Relaxed structures: LaSc3Al8

In LaSc3Al8, one Sc atom in 9 (next to 12 Al, 3 La and 1 Sc) was replaced by Mg, Ti or Hf. All runs used one cell of 36 atoms, in which the atoms and the lattice relaxed.

LaSc3Al8 (Cm), relaxed in r2SCAN+SOC:
{"group": "Cm", "cell": {"a": 9.422, "b": 5.442, "c": 9.514, "beta": 109.32}, "sites": [["Al", "2a", 0.1865, 0, 0.5594], ["Al", "2a", 0.188, 0.5, 0.0641], ["Al", "2a", 0.4346, 0, 0.8002], ["Al", "2a", 0.4384, 0.5, 0.3196], ["Al", "4b", 0.183, 0.2517, 0.8002], ["Al", "4b", 0.1904, 0.2521, 0.3197], ["La", "2a", 0.4999, 0.5, 0.9997], ["Sc", "2a", 0.3733, 0.5, 0.6201], ["Sc", "2a", 0.3784, 0, 0.1344], ["Sc", "2a", 0.4989, 0, 0.4969]]}

LaSc3Al8 (Cm), relaxed in HSE06:
{"group": "Cm", "cell": {"a": 9.433, "b": 5.449, "c": 9.533, "beta": 109.31}, "sites": [["Al", "2a", 0.1866, 0, 0.5594], ["Al", "2a", 0.1879, 0.5, 0.0642], ["Al", "2a", 0.4345, 0, 0.8002], ["Al", "2a", 0.4385, 0.5, 0.3195], ["Al", "4b", 0.183, 0.2516, 0.8001], ["Al", "4b", 0.1903, 0.252, 0.3195], ["La", "2a", 0.4998, 0.5, 0.9995], ["Sc", "2a", 0.3732, 0.5, 0.6199], ["Sc", "2a", 0.3789, 0, 0.1356], ["Sc", "2a", 0.4987, 0, 0.4967]]}

LaSc3Al8 (Cm), relaxed in HISS:
{"group": "Cm", "cell": {"a": 9.418, "b": 5.44, "c": 9.524, "beta": 109.29}, "sites": [["Al", "2a", 0.1866, 0, 0.5593], ["Al", "2a", 0.188, 0.5, 0.0644], ["Al", "2a", 0.4344, 0, 0.7998], ["Al", "2a", 0.4385, 0.5, 0.3197], ["Al", "4b", 0.1828, 0.2516, 0.7997], ["Al", "4b", 0.1904, 0.2521, 0.3198], ["La", "2a", 0.4998, 0.5, 0.9993], ["Sc", "2a", 0.3732, 0.5, 0.6199], ["Sc", "2a", 0.379, 0, 0.1358], ["Sc", "2a", 0.4987, 0, 0.4967]]}

Mg substituting for Sc (next to 12 Al, 3 La and 1 Sc) in LaSc3Al8 (Cm), 1 in 9, relaxed in r2SCAN:
36
Lattice="0 9.423 0.0003 -8.1607 4.7115 0.0002 0 -3.1407 9.0117" pbc="T T T"
La -8.041 4.642 0.008
La -2.84 4.642 0.008
Al -2.638 1.523 0.57
Al -0.082 6.234 0.571
Al -5.44 6.374 0.571
Sc -0.001 3.143 1.201
Sc -2.719 7.854 1.201
Mg -5.44 3.143 1.393
Al -1.349 0.776 2.87
Al -2.679 3.111 2.903
Al -6.796 5.549 2.902
Al -4.085 5.549 2.902
Al -1.371 5.487 2.87
Al -0.041 7.823 2.903
Al -5.44 7.865 2.851
Al -6.851 10.182 2.881
Al -4.03 10.182 2.881
Sc -5.44 3.149 4.467
Sc -0.007 3.137 4.483
Sc -2.713 7.848 4.483
Al -5.44 9.429 4.998
Al -8.156 4.71 5.055
Al -2.725 4.71 5.055
Sc -2.744 1.567 5.574
Sc -5.44 6.285 5.575
Sc -8.137 10.99 5.574
Al -5.44 1.608 7.121
Al -6.836 8.627 7.124
Al -4.045 8.627 7.124
Al -1.347 -0.806 7.236
Al -0.019 1.573 7.233
Al -6.787 3.946 7.23
Al -4.094 3.946 7.23
Al -1.373 3.906 7.236
Al -2.701 6.284 7.233
La -5.44 6.42 9.007

Mg substituting for Sc (next to 12 Al, 3 La and 1 Sc) in LaSc3Al8 (Cm), 1 in 9, relaxed in PBEsol:
36
Lattice="0 9.3842 0.0006 -8.1277 4.6921 0.0003 0 -3.1275 8.9523" pbc="T T T"
La -8.012 4.625 0.01
La -2.825 4.625 0.01
Al -2.626 1.516 0.564
Al -0.083 6.208 0.564
Al -5.418 6.349 0.564
Sc 0 3.13 1.189
Sc -2.709 7.822 1.189
Mg -5.418 3.131 1.34
Al -1.342 0.771 2.848
Al -1.367 5.463 2.849
Al -5.418 7.834 2.83
Al -2.665 3.098 2.88
Al -6.771 5.53 2.88
Al -4.066 5.53 2.88
Al -0.044 7.79 2.88
Al -6.825 10.137 2.858
Al -4.012 10.137 2.858
Sc -5.418 3.134 4.427
Sc -0.007 3.123 4.457
Sc -2.702 7.815 4.457
Al -8.122 4.69 5.023
Al -2.715 4.69 5.023
Al -5.418 9.391 4.969
Sc -2.736 1.562 5.537
Sc -5.418 6.259 5.539
Sc -8.101 10.946 5.537
Al -5.418 1.603 7.085
Al -6.809 8.592 7.09
Al -4.028 8.592 7.09
Al -1.34 -0.803 7.197
Al -0.021 1.566 7.194
Al -6.759 3.931 7.19
Al -4.078 3.931 7.19
Al -1.369 3.889 7.197
Al -2.689 6.258 7.194
La -5.418 6.392 8.948

Mg substituting for Sc (next to 12 Al, 3 La and 1 Sc) in LaSc3Al8 (Cm), 1 in 9, relaxed in r2SCAN+SOC:
36
Lattice="0 9.4226 0.0004 -8.1607 4.7113 0.0002 0 -3.1405 9.0105" pbc="T T T"
La -8.042 4.643 0.009
La -2.839 4.643 0.009
Al -2.638 1.523 0.57
Al -0.082 6.234 0.57
Al -5.44 6.373 0.571
Sc -0.001 3.142 1.2
Sc -2.72 7.853 1.2
Mg -5.44 3.143 1.391
Al -1.349 0.776 2.869
Al -2.68 3.111 2.902
Al -6.796 5.549 2.902
Al -4.085 5.549 2.902
Al -1.371 5.487 2.869
Al -0.041 7.822 2.902
Al -5.44 7.864 2.851
Al -6.85 10.183 2.88
Al -4.031 10.183 2.88
Sc -5.44 3.149 4.466
Sc -0.007 3.137 4.483
Sc -2.713 7.848 4.483
Al -5.44 9.428 4.998
Al -8.156 4.71 5.054
Al -2.725 4.71 5.054
Sc -2.744 1.568 5.573
Sc -5.44 6.285 5.575
Sc -8.137 10.99 5.573
Al -5.44 1.608 7.121
Al -6.835 8.626 7.125
Al -4.046 8.626 7.125
Al -1.347 -0.806 7.235
Al -0.019 1.573 7.232
Al -6.787 3.945 7.229
Al -4.094 3.945 7.229
Al -1.373 3.905 7.235
Al -2.701 6.284 7.232
La -5.44 6.419 9.006

Mg substituting for Sc (next to 12 Al, 3 La and 1 Sc) in LaSc3Al8 (Cm), 1 in 9, relaxed in HSE06:
36
Lattice="0 9.436 0.0017 -8.1706 4.718 0.0009 0 -3.1437 9.0285" pbc="T T T"
La -8.032 4.639 0.012
La -2.863 4.639 0.012
Al -2.629 1.517 0.573
Al -0.095 6.235 0.574
Al -5.447 6.397 0.573
Sc -0.003 3.149 1.206
Sc -2.721 7.867 1.207
Mg -5.447 3.145 1.392
Al -1.347 0.775 2.872
Al -2.678 3.114 2.911
Al -1.377 5.493 2.873
Al -6.805 5.563 2.911
Al -4.09 5.564 2.911
Al -0.046 7.832 2.912
Al -5.447 7.88 2.853
Al -6.864 10.193 2.886
Al -4.03 10.193 2.886
Sc -0.007 3.141 4.491
Sc -5.447 3.154 4.468
Sc -2.717 7.859 4.492
Al -5.447 9.441 5.002
Al -8.168 4.719 5.069
Al -2.726 4.719 5.069
Sc -2.754 1.571 5.583
Sc -5.447 6.294 5.585
Sc -8.14 11.007 5.585
Al -5.447 1.616 7.123
Al -6.848 8.637 7.13
Al -4.046 8.637 7.13
Al -6.795 3.958 7.248
Al -4.099 3.958 7.248
Al -1.344 -0.808 7.258
Al -0.023 1.573 7.255
Al -1.379 3.91 7.259
Al -2.7 6.291 7.256
La -5.447 6.448 9.027

Mg substituting for Sc (next to 12 Al, 3 La and 1 Sc) in LaSc3Al8 (Cm), 1 in 9, relaxed in HISS:
36
Lattice="0 9.4212 0.0019 -8.1586 4.7106 0.001 0 -3.1386 9.0202" pbc="T T T"
La -8.02 4.633 0.011
La -2.858 4.633 0.011
Al -2.624 1.514 0.574
Al -0.096 6.224 0.575
Al -5.439 6.388 0.574
Sc -0.003 3.145 1.208
Sc -2.717 7.855 1.209
Mg -5.439 3.14 1.39
Al -1.345 0.774 2.872
Al -2.673 3.109 2.91
Al -1.374 5.485 2.873
Al -6.794 5.554 2.911
Al -4.084 5.554 2.911
Al -0.046 7.819 2.911
Al -5.439 7.868 2.852
Al -6.854 10.177 2.886
Al -4.024 10.177 2.886
Sc -0.007 3.136 4.487
Sc -5.439 3.15 4.464
Sc -2.712 7.847 4.488
Al -5.439 9.425 4.997
Al -8.156 4.712 5.064
Al -2.722 4.712 5.064
Sc -2.751 1.568 5.578
Sc -5.439 6.283 5.579
Sc -8.127 10.99 5.58
Al -5.439 1.612 7.112
Al -6.838 8.623 7.12
Al -4.04 8.623 7.12
Al -1.342 -0.806 7.249
Al -0.023 1.571 7.247
Al -6.785 3.952 7.239
Al -4.093 3.952 7.239
Al -2.697 6.282 7.248
Al -1.377 3.904 7.25
La -5.439 6.436 9.019

Ti substituting for Sc (next to 12 Al, 3 La and 1 Sc) in LaSc3Al8 (Cm), 1 in 9, relaxed in r2SCAN:
36
Lattice="0 9.3851 -0.0046 -8.1332 4.6926 -0.0023 0 -3.1327 8.9734" pbc="T T T"
La -0.01 0.005 0.002
La -2.701 4.698 0
La -5.422 9.378 0.002
Al -2.749 1.585 0.575
Al -5.422 6.213 0.569
Al -8.095 10.97 0.57
Sc -0.001 3.13 1.204
Sc -2.71 7.822 1.202
Ti -5.422 3.129 1.304
Al -6.757 5.451 2.85
Al -4.087 5.451 2.85
Al -8.105 12.504 2.846
Al -1.374 0.789 2.866
Al -2.74 3.118 2.851
Al -1.337 5.481 2.864
Al -5.422 7.799 2.864
Al -6.772 10.193 2.851
Al -4.072 10.193 2.851
Sc -5.422 3.127 4.424
Sc 0.001 3.126 4.448
Sc -2.712 7.819 4.446
Al 0.001 -0.002 5.013
Al -2.712 4.691 5.011
Al -5.422 9.383 5.019
Sc -2.701 1.559 5.567
Sc -5.422 6.257 5.563
Sc -0.01 6.252 5.565
Al -1.37 -0.786 7.173
Al -5.422 1.565 7.196
Al -6.768 3.894 7.171
Al -4.077 3.894 7.171
Al -1.341 3.907 7.171
Al -8.128 6.267 7.171
Al -2.716 6.267 7.171
Al -6.779 8.599 7.192
Al -4.065 8.599 7.192

Ti substituting for Sc (next to 12 Al, 3 La and 1 Sc) in LaSc3Al8 (Cm), 1 in 9, relaxed in PBEsol:
36
Lattice="0 9.3427 -0.0041 -8.0964 4.6714 -0.002 0 -3.1182 8.9192" pbc="T T T"
La -0.007 0.004 0.002
La -2.692 4.675 0
La -5.398 9.338 0.003
Al -2.733 1.576 0.567
Al -5.398 6.188 0.562
Al -8.062 10.919 0.563
Sc -0.001 3.116 1.19
Sc -2.697 7.787 1.188
Ti -5.398 3.116 1.284
Al -1.366 0.785 2.843
Al -2.727 3.105 2.829
Al -6.727 5.427 2.828
Al -4.068 5.427 2.828
Al -1.332 5.456 2.841
Al -5.398 7.765 2.842
Al -6.741 10.146 2.83
Al -4.054 10.146 2.83
Al -8.068 12.448 2.825
Sc -5.398 3.113 4.397
Sc 0 3.112 4.422
Sc -2.699 7.783 4.42
Al 0 -0.001 4.984
Al -2.699 4.67 4.982
Al -5.398 9.341 4.99
Sc -2.69 1.553 5.533
Sc -5.398 6.229 5.53
Sc -0.009 6.224 5.531
Al -1.363 -0.782 7.14
Al -6.737 3.879 7.137
Al -4.058 3.879 7.137
Al -1.335 3.889 7.137
Al -8.092 6.239 7.138
Al -2.703 6.239 7.138
Al -5.398 1.558 7.16
Al -6.748 8.56 7.158
Al -4.048 8.56 7.158

Ti substituting for Sc (next to 12 Al, 3 La and 1 Sc) in LaSc3Al8 (Cm), 1 in 9, relaxed in r2SCAN+SOC:
36
Lattice="0 9.3857 -0.0039 -8.1332 4.6929 -0.002 0 -3.1323 8.9711" pbc="T T T"
La -0.01 0.005 0.002
La -2.701 4.698 0
La -5.422 9.378 0.002
Al -2.749 1.585 0.575
Al -5.422 6.213 0.569
Al -8.095 10.971 0.571
Sc -0.001 3.13 1.203
Sc -2.71 7.823 1.201
Ti -5.422 3.129 1.303
Al -6.758 5.452 2.849
Al -4.087 5.452 2.849
Al -8.105 12.505 2.846
Al -1.374 0.789 2.865
Al -2.739 3.119 2.85
Al -1.337 5.482 2.863
Al -5.422 7.799 2.864
Al -6.772 10.193 2.851
Al -4.072 10.193 2.851
Sc -5.422 3.127 4.424
Sc 0.001 3.126 4.448
Sc -2.712 7.819 4.446
Al 0.001 -0.001 5.012
Al -2.712 4.691 5.01
Al -5.422 9.384 5.018
Sc -2.702 1.56 5.565
Sc -5.422 6.258 5.562
Sc -0.009 6.253 5.563
Al -1.37 -0.785 7.172
Al -5.422 1.566 7.194
Al -6.768 3.895 7.171
Al -4.076 3.895 7.171
Al -1.341 3.907 7.17
Al -8.128 6.268 7.17
Al -2.716 6.268 7.17
Al -6.779 8.6 7.192
Al -4.065 8.6 7.192

Ti substituting for Sc (next to 12 Al, 3 La and 1 Sc) in LaSc3Al8 (Cm), 1 in 9, relaxed in HSE06:
36
Lattice="0 9.3919 -0.0059 -8.1409 4.696 -0.003 0 -3.1363 8.9888" pbc="T T T"
La -2.705 4.699 -0.002
La -5.427 9.388 0
La -0.008 9.395 -0.005
Al -2.752 1.586 0.575
Al -5.427 6.216 0.568
Al -8.103 10.978 0.57
Sc -0.001 3.133 1.216
Sc -2.712 7.829 1.213
Ti -5.427 3.133 1.318
Al -2.746 3.121 2.85
Al -6.763 5.451 2.849
Al -4.091 5.451 2.849
Al -8.108 12.513 2.844
Al -1.376 0.788 2.869
Al -1.338 5.484 2.866
Al -5.427 7.805 2.867
Al -6.776 10.203 2.851
Al -4.079 10.203 2.851
Sc -5.427 3.128 4.425
Sc -8.14 7.823 4.451
Sc -2.715 7.823 4.451
Al -8.138 4.693 5.017
Al -2.716 4.693 5.017
Al -5.427 9.393 5.027
Sc -2.7 1.56 5.576
Sc -5.427 6.262 5.573
Sc -0.013 6.256 5.573
Al -1.37 -0.787 7.185
Al -5.427 1.565 7.214
Al -6.775 3.896 7.183
Al -4.08 3.896 7.183
Al -1.343 3.909 7.182
Al -8.136 6.269 7.182
Al -2.719 6.269 7.182
Al -6.784 8.604 7.206
Al -4.07 8.604 7.206

Ti substituting for Sc (next to 12 Al, 3 La and 1 Sc) in LaSc3Al8 (Cm), 1 in 9, relaxed in HISS:
36
Lattice="0 9.3749 -0.0062 -8.1274 4.6874 -0.0031 0 -3.1309 8.9806" pbc="T T T"
La -2.697 4.693 -0.003
La -5.418 9.369 -0.001
La -0.012 9.38 -0.006
Al -2.751 1.585 0.577
Al -5.418 6.201 0.569
Al -8.086 10.96 0.571
Sc -0.001 3.128 1.218
Sc -2.708 7.815 1.215
Ti -5.418 3.128 1.318
Al -2.744 3.116 2.848
Al -6.751 5.44 2.847
Al -4.085 5.44 2.847
Al -6.764 10.186 2.849
Al -4.073 10.186 2.849
Al -8.093 12.491 2.841
Al -1.375 0.787 2.869
Al -1.334 5.474 2.866
Al -5.418 7.789 2.867
Sc -5.418 3.122 4.42
Sc -8.126 7.809 4.446
Sc -2.711 7.809 4.446
Al -8.124 4.684 5.011
Al -2.713 4.684 5.011
Al -5.418 9.376 5.023
Sc -2.695 1.557 5.571
Sc -5.418 6.25 5.567
Sc -0.014 6.244 5.568
Al -1.369 -0.786 7.173
Al -5.418 1.561 7.209
Al -6.764 3.887 7.172
Al -4.073 3.887 7.172
Al -1.34 3.902 7.17
Al -8.121 6.258 7.171
Al -2.715 6.258 7.171
Al -6.773 8.588 7.2
Al -4.064 8.588 7.2

Hf substituting for Sc (next to 12 Al, 3 La and 1 Sc) in LaSc3Al8 (Cm), 1 in 9, relaxed in r2SCAN:
36
Lattice="0 9.4064 -0.0044 -8.1517 4.7032 -0.0022 0 -3.1397 8.9631" pbc="T T T"
La -5.434 9.353 -0.005
Al -2.767 1.594 0.576
Al -5.434 6.215 0.571
Al -8.102 11.001 0.571
Hf -5.434 3.135 1.201
Sc -0.001 3.137 1.207
Sc -2.716 7.84 1.204
Al -2.743 3.128 2.848
Al -6.775 5.464 2.847
Al -4.094 5.464 2.847
Al -8.126 12.534 2.843
Al -1.382 0.794 2.865
Al -1.335 5.497 2.863
Al -5.434 7.811 2.87
Al -6.786 10.213 2.854
Al -4.083 10.213 2.854
Sc -5.434 3.13 4.443
Sc -8.147 7.839 4.445
Sc -2.722 7.839 4.445
Al 0 -0.001 5.005
Al -2.717 4.702 5.003
Al -5.434 9.404 5.028
Sc -2.702 1.566 5.558
Sc -5.434 6.267 5.556
Sc -0.015 6.269 5.556
Al -1.381 -0.781 7.157
Al -5.434 1.56 7.22
Al -6.786 3.894 7.157
Al -4.083 3.894 7.157
Al -1.336 3.922 7.155
Al -8.138 6.285 7.155
Al -2.731 6.285 7.155
Al -6.787 8.622 7.215
Al -4.082 8.622 7.215
La -2.669 1.591 8.953
La -0.049 6.294 8.951

Hf substituting for Sc (next to 12 Al, 3 La and 1 Sc) in LaSc3Al8 (Cm), 1 in 9, relaxed in PBEsol:
36
Lattice="0 9.3644 -0.0039 -8.1151 4.6822 -0.002 0 -3.1252 8.9099" pbc="T T T"
La -5.41 9.318 -0.005
Al -2.749 1.584 0.569
Al -5.41 6.193 0.564
Al -8.071 10.949 0.565
Hf -5.41 3.122 1.188
Sc -0.001 3.123 1.191
Sc -2.704 7.806 1.189
Al -1.374 0.79 2.842
Al -2.73 3.114 2.827
Al -6.746 5.441 2.826
Al -4.074 5.441 2.826
Al -1.331 5.472 2.84
Al -5.41 7.778 2.847
Al -6.756 10.165 2.833
Al -4.065 10.165 2.833
Al -8.091 12.479 2.823
Sc -5.41 3.117 4.416
Sc -8.112 7.803 4.42
Sc -2.709 7.803 4.42
Al -0.001 0 4.977
Al -2.704 4.682 4.975
Al -5.41 9.362 4.998
Sc -2.692 1.559 5.526
Sc -5.41 6.24 5.524
Sc -0.013 6.241 5.524
Al -1.373 -0.778 7.126
Al -6.755 3.88 7.125
Al -4.065 3.88 7.125
Al -1.332 3.905 7.124
Al -8.103 6.256 7.124
Al -2.717 6.256 7.124
Al -5.41 1.554 7.18
Al -6.757 8.583 7.177
Al -4.063 8.583 7.177
La -2.663 1.581 8.9
La -0.042 6.263 8.899

Hf substituting for Sc (next to 12 Al, 3 La and 1 Sc) in LaSc3Al8 (Cm), 1 in 9, relaxed in r2SCAN+SOC:
36
Lattice="0 9.4065 -0.0039 -8.1514 4.7033 -0.0019 0 -3.1392 8.9613" pbc="T T T"
La -5.434 9.354 -0.005
Al -2.767 1.595 0.576
Al -5.434 6.214 0.571
Al -8.102 11.001 0.572
Hf -5.434 3.135 1.201
Sc -0.001 3.137 1.206
Sc -2.716 7.84 1.204
Al -2.743 3.128 2.847
Al -6.775 5.465 2.846
Al -4.093 5.465 2.846
Al -8.126 12.534 2.843
Al -1.381 0.794 2.864
Al -1.336 5.498 2.862
Al -5.434 7.812 2.869
Al -6.785 10.213 2.854
Al -4.083 10.213 2.854
Sc -5.434 3.13 4.442
Sc -8.147 7.839 4.445
Sc -2.721 7.839 4.445
Al 0 -0.001 5.004
Al -2.717 4.702 5.002
Al -5.434 9.405 5.027
Sc -2.703 1.566 5.557
Sc -5.434 6.267 5.555
Sc -0.014 6.27 5.555
Al -1.381 -0.781 7.157
Al -5.434 1.56 7.219
Al -6.786 3.895 7.157
Al -4.083 3.895 7.157
Al -1.336 3.923 7.155
Al -8.137 6.285 7.155
Al -2.732 6.285 7.155
Al -6.787 8.622 7.214
Al -4.082 8.622 7.214
La -2.669 1.591 8.952
La -0.048 6.294 8.95

Hf substituting for Sc (next to 12 Al, 3 La and 1 Sc) in LaSc3Al8 (Cm), 1 in 9, relaxed in HSE06:
36
Lattice="0 9.417 -0.0057 -8.1617 4.7085 -0.0029 0 -3.1444 8.9816" pbc="T T T"
Al -2.767 1.594 0.577
Al -5.441 6.225 0.571
Al -8.115 11.011 0.571
Hf -5.441 3.139 1.209
Sc -0.001 3.142 1.22
Sc -2.72 7.85 1.217
Al -8.135 12.548 2.845
Al -1.383 0.793 2.87
Al -2.748 3.131 2.851
Al -6.784 5.47 2.85
Al -4.098 5.47 2.85
Al -1.338 5.501 2.867
Al -5.441 7.822 2.873
Al -6.794 10.225 2.857
Al -4.088 10.225 2.857
Sc -5.441 3.133 4.448
Sc -8.157 7.847 4.452
Sc -2.725 7.847 4.452
Al -8.159 4.706 5.012
Al -2.723 4.706 5.012
Al -5.441 9.418 5.037
Sc -2.702 1.567 5.568
Sc -5.441 6.274 5.565
Sc -0.018 6.275 5.565
Al -1.382 -0.783 7.171
Al -5.441 1.56 7.239
Al -6.794 3.897 7.171
Al -4.088 3.897 7.171
Al -1.339 3.925 7.168
Al -8.148 6.289 7.168
Al -2.735 6.289 7.168
Al -6.795 8.631 7.23
Al -4.087 8.631 7.23
La -2.673 1.589 8.969
La -5.441 6.223 8.973
La -0.047 6.298 8.966

Hf substituting for Sc (next to 12 Al, 3 La and 1 Sc) in LaSc3Al8 (Cm), 1 in 9, relaxed in HISS:
36
Lattice="0 9.401 -0.0059 -8.1486 4.7005 -0.0029 0 -3.1392 8.9744" pbc="T T T"
Al -2.765 1.592 0.579
Al -5.432 6.212 0.572
Al -8.1 10.993 0.573
Hf -5.432 3.134 1.21
Sc 0 3.136 1.222
Sc -2.716 7.837 1.219
Al -2.744 3.125 2.85
Al -6.773 5.46 2.849
Al -4.092 5.46 2.849
Al -8.12 12.526 2.844
Al -1.382 0.791 2.87
Al -1.335 5.492 2.867
Al -5.432 7.808 2.873
Al -6.783 10.209 2.857
Al -4.082 10.209 2.857
Sc -5.432 3.127 4.444
Sc -8.143 7.833 4.447
Sc -2.722 7.833 4.447
Al -8.146 4.697 5.006
Al -2.719 4.697 5.006
Al -5.432 9.402 5.034
Sc -2.697 1.565 5.564
Sc -5.432 6.263 5.56
Sc -0.02 6.265 5.561
Al -1.38 -0.782 7.16
Al -5.432 1.557 7.233
Al -6.783 3.889 7.16
Al -4.081 3.889 7.16
Al -1.336 3.919 7.157
Al -8.134 6.279 7.157
Al -2.731 6.279 7.157
Al -6.784 8.616 7.223
Al -4.081 8.616 7.223
La -2.666 1.588 8.961
La -5.432 6.21 8.965
La -0.05 6.288 8.958
